Crystal record: RbKAl2H8 (Cmmm)

This crystal was built from RbKAl2F8 (Cmmm; itself made from RbAlF4 by substitution) by replacing F by H.

Structure relaxed by PBEsol in the program VASP. Also run on that structure: the hybrid HSE06+D3(BJ) (our DFT code). Relaxed separately: r2SCAN+rVV10 (our DFT code).

Computing times, on virtual CPUs of a shared Intel Xeon (Granite Rapids) server
Method | k-points | One run
PBEsol (VASP) | 5×5×4 | not given
r2SCAN+rVV10 (our DFT code) | 5×5×4 | 38 s on 1 CPU
HSE06+D3(BJ) (our DFT code) | 3×3×3 | 64 s on 1 CPU
One run is the wall time to compute the 12-atom cell from scratch, at fixed geometry with those k-points, plus any analysis of its bands, orbitals and charges, which differs between methods.

The HSE06+D3(BJ) k-mesh misses a band edge, which was reached by a step of 0.34 eV along the PBEsol bands.

The crystal is orthorhombic (Cmmm). Its primitive cell in POSCAR format:
RbKAl2H8
1.0
-3.5662 3.5514 0
3.5662 3.5514 0
0 0 -5.6085
H Al K Rb
8 2 1 1
Direct
0.5 0 0.7013
0 0.5 0.2987
0.5 0 0.2987
0 0.5 0.7013
0.7127 0.7127 0
0.211 0.789 0
0.789 0.211 0
0.2873 0.2873 0
0.5 0 0
0 0.5 0
0.5 0.5 0.5
0 0 0.5

Band gap (eV): PBEsol gives 2.15, HSE06+D3(BJ) gives 3.38, r2SCAN+rVV10 gives 3.00
Formation energy (eV/atom): PBEsol gives −0.184, r2SCAN+rVV10 gives −0.255
Volume per atom (Å³): PBEsol gives 11.84, r2SCAN+rVV10 gives 11.84
Harmonic-mean electron mass (m_e): PBEsol gives 0.394, r2SCAN+rVV10 gives 0.413
Harmonic-mean hole mass (m_e): PBEsol gives 0.80, r2SCAN+rVV10 gives 0.88
Highest TO phonon at Γ (cm⁻¹): r2SCAN+rVV10 gives 1840

In PBEsol the gap is indirect; the valence edge is mainly H s; the conduction edge is mainly Al s. Local-orbital LDA in the program CP2K disagrees on the harmonic-mean electron mass, giving 0.532 m_e.

At 0 K, PBEsol in our DFT code finds it unstable, with imaginary vibration at the zone centre (down to 104i cm⁻¹). The machine-learned potential SevenNet-0 relaxes the crystal into a higher symmetry, or very nearly so.